Relaxed structures: NiSi2

In NiSi2, every Si atom was replaced by Ti, V or Cu. Each began in the structure of NiSi2, and the atoms and the lattice relaxed within its symmetry.

NiCu2 (Fm-3m), relaxed in PBEsol (VASP):
{"group": "Fm-3m", "cell": {"a": 5.393}, "sites": [["Cu", "8c", 0.25, 0.25, 0.25], ["Ni", "4a", 0, 0, 0]]}
